Trigonal Y2Ga2Al3As7 from first principles

This crystal was built from In2Ga2Al3As7 (R3m; itself made from AlAs by substitution) by replacing In by Y.

The geometry is from r2SCAN (our DFT code, 500 eV cutoff) under symmetry constraints. Single-point runs followed with the hybrid HSE06 (our DFT code). Values from PBEsol (our DFT code) follow a separate relaxation.

Computing times, on virtual CPUs of a shared AMD EPYC server
Method | k-points | One run
r2SCAN (our DFT code) | 9×9×9 | 4 min on 2 CPUs
PBEsol (our DFT code) | 9×9×9 | 4.2 min on 2 CPUs
SCAN+rVV10 (VASP) | 9×9×9 | not given
r2SCAN+D3(BJ) (our DFT code) | 9×9×9 | 2.2 min on 2 CPUs
HSE06 (our DFT code) | 5×5×5 | 85 s on 8 CPUs
r2SCANh (our DFT code) | 4×4×4 | 76 s on 6 CPUs
One run is the wall time to compute the 14-atom cell from scratch, at fixed geometry with those k-points, plus any analysis of its bands, orbitals and charges, which differs between methods. Semilocal runs correct the energies, forces and stresses of r2SCANh (our DFT code) for a coarse k-mesh, and a single run's time leaves them out.

A machine-learned potential finds that this structure, once disturbed, distorts and gains at least 42 meV per atom.

The crystal is trigonal, R3m (No. 160, hexagonal axes), with a = 4.111 Å, c = 73.562 Å. Its sites are Al 3a (0, 0, 0.9962), 3a (0, 0, 0.1409), 3a (0, 0, 0.5748); Ga 3a (0, 0, 0.4302), 3a (0, 0, 0.2855); As 3a (0, 0, 0.6737), 3a (0, 0, 0.3968), 3a (0, 0, 0.1074), 3a (0, 0, 0.8184), 3a (0, 0, 0.5415), 3a (0, 0, 0.2519), 3a (0, 0, 0.9627); Y 3a (0, 0, 0.7127), 3a (0, 0, 0.8573). Y has 4 As at 2.70 to 2.86 Å; Al has 4 As at 2.45 to 2.50 Å; Ga has 4 As at 2.45 to 2.50 Å.

Property | r2SCAN | HSE06 | PBEsol
Band gap (eV) | 1.21 | 1.55 | 0.81
Formation energy (eV/atom) | −0.677 | n/a | −0.475
Volume per atom (Å³) | 25.63 | n/a | 25.33
Harmonic-mean electron mass (m_e) | 0.122 | n/a | 0.094
Harmonic-mean hole mass (m_e) | 0.29 | n/a | 0.25

In r2SCAN the gap is direct; the valence edge is mainly As p; the conduction edge is mainly Ga s and As s.

At 0 K, the machine-learned potential PET-MAD-S 1.6 finds it unstable, with imaginary vibration at the zone centre (down to 34i cm⁻¹).